Crystal record: CuIn2PS2 (I-4m2)

CuIn2PS2 was modelled from CuIn2SbS2 (I-4m2; itself made from CuIn2AsSe2 by substitution) by replacing Sb by P.

How was it computed?
The geometry is from PBEsol (GPAW, 550 eV cutoff) under symmetry constraints. Single-point runs followed with LAK (VASP). Values from the machine-learned potential PET-MAD-S 1.6 and PBE (VASP) follow a separate relaxation.

Computing times, on virtual CPUs of a shared server
Method | k-points | One run
PBEsol (GPAW) | 6×6×6 | 2.8 min on 2 CPUs
PBE (VASP) | 6×6×6 | not given
LAK (VASP) | 6×6×6 | not given
PET-MAD-S 1.6 | n/a | under 1 s on 1 CPU
One run is the wall time to compute the 6-atom cell from scratch, at fixed geometry with those k-points, plus any analysis of its bands, orbitals and charges, which differs between methods.

The formation energy's elemental references include orthorhombic P and the S8 molecule.

Where are the atoms?
The crystal is tetragonal (I-4m2). Its primitive cell in POSCAR format:
CuIn2PS2
1.0
0 -4.0149 0
-4.0149 0 0
2.0074 -2.0074 -8.2953
S Cu In P
2 1 2 1
Direct
0.5689 0.9311 0.8623
0.9311 0.5689 0.1377
0 0 0
0.3411 0.6589 0.3178
0.6589 0.3411 0.6822
0.25 0.25 0.5

In has 2 P at 2.51 and 2 S at 2.50 Å; Cu has 4 S at 2.31 Å.

What does the calculation predict?
Band gap (eV): PBEsol gives 0.00, LAK gives 0.57, PBE gives 0.00
Formation energy (eV/atom): PBEsol gives −0.406, PET-MAD-S 1.6 gives −0.554, PBE gives −0.387
Volume per atom (Å³): PBEsol gives 22.29, PET-MAD-S 1.6 gives 22.64, PBE gives 23.38
Bulk modulus (GPa): PET-MAD-S 1.6 gives 68
Harmonic-mean electron mass (m_e): LAK gives 0.128
Harmonic-mean hole mass (m_e): LAK gives 0.37
Highest TO phonon at Γ (cm⁻¹): PBEsol gives 329, PET-MAD-S 1.6 gives 337

It has no band gap in PBEsol.

What is known of its stability?
At 0 K, PBEsol finds no imaginary vibration at the zone centre.